Crystal record: CuGaC4PN3 (R3m)

This crystal was derived from CuBC4N4 (P-43m) by replacing B by Ga, then replacing 25% of the N by P in an ordered pattern.

How was it computed?
The geometry is from r2SCAN (our DFT code, 500 eV cutoff) under symmetry constraints. Single-point runs followed with the hybrid HSE06 (our DFT code). Values from PBEsol (VASP) follow a separate relaxation.

Computing times, on virtual CPUs of a shared AMD EPYC server
Method | k-points | One run
r2SCAN (our DFT code) | 5×5×5 | 57 s on 1 CPU
PBEsol (VASP) | 5×5×5 | not given
r2SCAN+D3(BJ)-ATM (our DFT code) | 5×5×5 | 30 s on 1 CPU
HSE06 (our DFT code) | 3×3×3 | 65 s on 1 CPU
DD-r2SCANH (our DFT code) | 3×3×3 | 1.7 min on 1 CPU
One run is the wall time to compute the 10-atom cell from scratch, at fixed geometry with those k-points, plus any analysis of its bands, orbitals and charges, which differs between methods. One run of DD-r2SCANH (our DFT code) leaves out the run for its permittivity.

The formation energy's elemental references include diamond-cubic C and orthorhombic P.

Where are the atoms?
data_CuGaC4PN3
_symmetry_space_group_name_H-M 'R3m'
_symmetry_Int_Tables_number 160
_cell_length_a 8.168
_cell_length_b 8.168
_cell_length_c 11.206
_cell_angle_alpha 90
_cell_angle_beta 90
_cell_angle_gamma 120
loop_
_atom_site_label
_atom_site_fract_x
_atom_site_fract_y
_atom_site_fract_z
Ga1 0 0 0.4961
C1 0 0 0.3259
C2 0.0757 0.5379 0.2308
P1 0 0 0.1882
N1 0.5383 0.0765 0.2676
Cu1 0 0 0.9947

What does the calculation predict?
Property | r2SCAN | HSE06 | PBEsol
Band gap (eV) | 3.25 | 4.42 | 3.10
Formation energy (eV/atom) | 0.430 | n/a | 0.540
Volume per atom (Å³) | 21.58 | n/a | 21.47
Mean static permittivity | 3.5 | n/a | 3.6
Bulk modulus (GPa) | n/a | n/a | 50

In r2SCAN the gap is nearly direct; the valence edge is mainly Cu d; the conduction edge is mainly P p and C p. The hybrid DD-r2SCANH in our DFT code disagrees on the band gap, giving 6.08 eV.

What is known of its stability?
At 0 K, r2SCAN finds no imaginary vibration at the zone centre, though LDA in our DFT code finds almost no stiffness against one strain. In r2SCAN it is unstable against its elements.